Crystal record: Li4EuLu3Sn4 (P63mc)

The starting structure is that of LiLuSn (P63mc), with the Lu on one of its sites replaced by Eu.

VASP relaxed the atoms and the lattice in PBE+U, with PBE PAW potentials (Li_sv, Sn_d, Eu, Lu_3), a 520 eV cutoff, Gaussian smearing of 0.1 eV, U = 6 eV on Eu f and 3×3×4 k-points along the computed cell's own vectors. The spins are collinear and spin–orbit coupling is left out, so no moment has an orbital part. An atom's moment is the part within a sphere round it, so the atoms' moments needn't add up to the cell's. In a test, a search of spin orders like the one below ended with antiparallel spins for three in four known antiferromagnets, and with parallel ones for seven in eight ferromagnets.

Computing times, on virtual CPUs of a shared Intel Xeon server
Method | k-points | Work | Runs | Total CPU time
PBE+U (VASP) | 3×3×4 | 1 cell of 24 atoms, relaxed | 6 | 10 h
A total includes any relaxation, mostly from another method's geometry, and further runs for band edges, spin states, other properties or references, whose cells and meshes can differ.

The PBE+U formation energy is against the pure elements, each relaxed by the same method, and has no fitted corrections. In a test on known compounds, such values lay typically 0.05 eV per atom from measured enthalpies, and over 0.18 in one case of ten. It doesn't show whether the crystal is stable against other compounds.

The crystal is hexagonal (P63mc). Its 24-atom cell in POSCAR format:
Li4EuLu3Sn4
1.0
9.442 0 0
-4.721 8.177 0
0 0 7.2436
Li Sn Eu Lu
8 8 2 6
Direct
0.3368 0.1684 0.7802
0.8316 0.6632 0.7802
0.8316 0.1684 0.7802
0.6632 0.8316 0.2802
0.1684 0.3368 0.2802
0.1684 0.8316 0.2802
0.6667 0.3333 0.1706
0.3333 0.6667 0.6706
0.3473 0.1737 0.2375
0.8263 0.6527 0.2375
0.8263 0.1737 0.2375
0.6527 0.8263 0.7375
0.1737 0.3473 0.7375
0.1737 0.8263 0.7375
0.6667 0.3333 0.7618
0.3333 0.6667 0.2618
0 0 0.9991
0 0 0.4991
0.0226 0.5113 0.9955
0.4887 0.9774 0.9955
0.4887 0.5113 0.9955
0.9774 0.4887 0.4955
0.5113 0.0226 0.4955
0.5113 0.4887 0.4955

Spin moments in μB, in the same order of atoms:
PBE+U: 0.00 0.00 0.00 0.00 0.00 0.00 0.00 0.00 −0.01 −0.01 −0.01 −0.01 −0.01 −0.01 0.01 0.01 6.74 6.74 −0.01 −0.01 −0.01 −0.01 −0.01 −0.01

Property | Method and value
Net spin moment of the 24-atom cell | PBE+U gives 14.22 μB
Formation energy | PBE+U gives −0.565 eV/atom
Volume | PBE+U gives 23.30 Å³ per atom

In PBE+U the state given has parallel spins, and no gap or one of under 0.1 eV. Its spins started with sizes of 7 μB on Eu. The crystal was first relaxed from a start with parallel spins, and one other pattern of signs was then tried at that geometry. The first state is the one given. The other had antiparallel spins that cancel, and lay 6 meV per atom of Eu above it. So small a difference leaves the true order open. The relaxation kept the symmetry of the atoms and their starting spins. Any distortions of under 0.02 Å were then averaged out.